Computed properties of CsMg2Cd2As3 (P4mm)

This crystal was modelled from CsMg2Cd2As3 (P-4m2) by relaxing it anew from a structure of space group P4mm.

How was it computed?
We optimised the atoms and lattice with plane-wave HSE06 in VASP, keeping the symmetry. For comparison we relaxed it with r2SCAN (VASP) and the machine-learned potential PET-MAD-S 1.6+D3(BJ).

Computing times, on virtual CPUs of a shared Intel Xeon server
Method | k-points | One run
HSE06 (VASP) | 3×3×2 | not given
r2SCAN (VASP) | 6×6×3 | not given
v2-sregTM (VASP) | 6×6×3 | not given
rSCAN (GPAW) | 6×6×3 | 4 min on 2 CPUs
DD-RSH-CAM (VASP) | 3×3×2 | not given
PET-MAD-S 1.6+D3(BJ) | n/a | under 1 s on 1 CPU
One run is the wall time to compute the 8-atom cell from scratch, at fixed geometry with those k-points, plus any analysis of its bands, orbitals and charges, which differs between methods. One run of DD-RSH-CAM (VASP) leaves out the run for its permittivity. Semilocal runs correct the energies, forces and stresses of HSE06 (VASP) for a coarse k-mesh, and a single run's time leaves them out.

The HSE06 k-mesh is coarse, which can put its gap about 0.1 eV off.

Where are the atoms?
data_CsMg2Cd2As3
_symmetry_space_group_name_H-M 'P4mm'
_symmetry_Int_Tables_number 99
_cell_length_a 4.513
_cell_length_b 4.513
_cell_length_c 10.877
_cell_angle_alpha 90
_cell_angle_beta 90
_cell_angle_gamma 90
loop_
_atom_site_label
_atom_site_fract_x
_atom_site_fract_y
_atom_site_fract_z
Mg1 0 0.5 0.3394
As1 0 0 0.4861
As2 0.5 0.5 0.2171
As3 0.5 0.5 0.7909
Cd1 0 0.5 0.6548
Cs1 0 0 0.0028

What is known of its stability?
At 0 K, PBEsol in the program VASP finds no imaginary vibration at the zone centre. In HSE06 another structure, of space group P-4m2, lies 6 meV/atom lower.

What does the calculation predict?
Property | Method and value
Band gap (eV) | HSE06 gives 1.67, r2SCAN gives 1.34
Formation energy (eV/atom) | HSE06 gives −0.561, r2SCAN gives −0.601, PET-MAD-S 1.6+D3(BJ) gives −0.603
Volume per atom (Å³) | HSE06 gives 27.69, r2SCAN gives 27.50, PET-MAD-S 1.6+D3(BJ) gives 26.71
Bulk modulus (GPa) | HSE06 gives 28, r2SCAN gives 30, PET-MAD-S 1.6+D3(BJ) gives 31

In HSE06 the gap is direct; the valence edge is mainly As p; the conduction edge is mainly As s and As p. WC in the program GPAW disagrees on the band gap, giving 0.92 eV. PBEsol in the program VASP disagrees on the band gap, giving 0.92 eV.